CoRhAs2 (P-3m1)

This crystal was modelled from CoRhAs2 (P21/m) by relaxing it anew from a structure of space group P-3m1.

Structure relaxed by r2SCAN in our DFT code. Relaxed separately: the hybrid HSE06 (our DFT code) and PBEsol (our DFT code).

Computing times, on virtual CPUs of a shared AMD EPYC server
Method | k-points | One run
r2SCAN (our DFT code) | 12×12×7 | 38 s on 1 CPU
PBEsol (our DFT code) | 12×12×7 | 26 s on 1 CPU
r2SCAN (our DFT code, second run) | 12×12×7 | 35 s on 1 CPU
HSE06 (our DFT code) | 10×10×6 | 57 s on 4 CPUs
RPA@r2SCAN (VASP) | n/a | not given
PBEsol+DMFT (w2dynamics) | 10×10×6 | not given
One run is the wall time to compute the 4-atom cell from scratch, at fixed geometry with those k-points, plus any analysis of its bands, orbitals and charges, which differs between methods. The RPA's time for a cell covers about twenty starts of its program, on the primitive cell and several k-meshes, which count as one run. DMFT's k-points and times are for primitive cells, which can have fewer atoms, and one run covers its bands and all the iterations of its loop.

A machine-learned potential finds that this structure, once disturbed, distorts and gains at least 44 meV per atom. The properties listed below are for a state with no moment on Co. HSE06 tends to make a metal's bands too wide and its moments too large, so a GGA is often nearer to measurement. The density of states is a broadened average over interpolated bands, and can be 20% or more from the value at the Fermi level itself.

Trigonal, P-3m1 (No. 164), with a = 3.607 Å, c = 5.231 Å
Co 1a (0, 0, 0)
As 2d (1/3, 2/3, 0.227)
Rh 1b (0, 0, 1/2)

Property | r2SCAN | HSE06 | PBEsol
Formation energy (eV/atom) | −0.316 | −0.339 | −0.366
Volume per atom (Å³) | 14.74 | 14.46 | 14.48
Bulk modulus (GPa) | 176 | n/a | 184
Density of states at E_F (states/eV per atom) | 0.60 | 0.44 | 0.62
Shear modulus (GPa) | 74 | n/a | 72
Debye temperature from elasticity (K) | 395 | n/a | 388

It has no band gap in r2SCAN, and the states at the Fermi level are mainly Co d and Rh d. It has none in HSE06 either. The machine-learned potential PET-OMat-S disagrees on the shear modulus, giving 51 GPa. Dynamical mean-field theory (PBEsol+DMFT in w2dynamics; U = 7.3 eV and J = 0.88 eV on Co d; U = 4.5 eV and J = 0.67 eV on Rh d; a static U of 2 eV on As p) describes the paramagnet at 600 K. Such results depend on U and J, and some true Mott insulators stay metals. The paramagnet is a Fermi liquid. It has a mass enhancement of 1.2 and no large unscreened d moment.

At 0 K, PBEsol finds no imaginary vibration at the zone centre, though the machine-learned potential PET-OMat-S finds it unstable, with imaginary vibration in a supercell of 32 atoms (down to 67i cm⁻¹). In r2SCAN another structure, of space group P21/m, lies 37 meV/atom lower. The RPA's numerical error is about 5 meV per atom in a crystal with a clear gap and 15 in one without, or at times three times that, so it doesn't resolve smaller differences. Its formation energies count from magnetic elements whose own energies can be 0.1 to 0.2 eV per atom off. In RPA@r2SCAN (VASP), at the r2SCAN geometry, this crystal's formation energy from the elements is −0.309 eV/atom, and another structure, of space group P21/m, lies 61 meV/atom lower.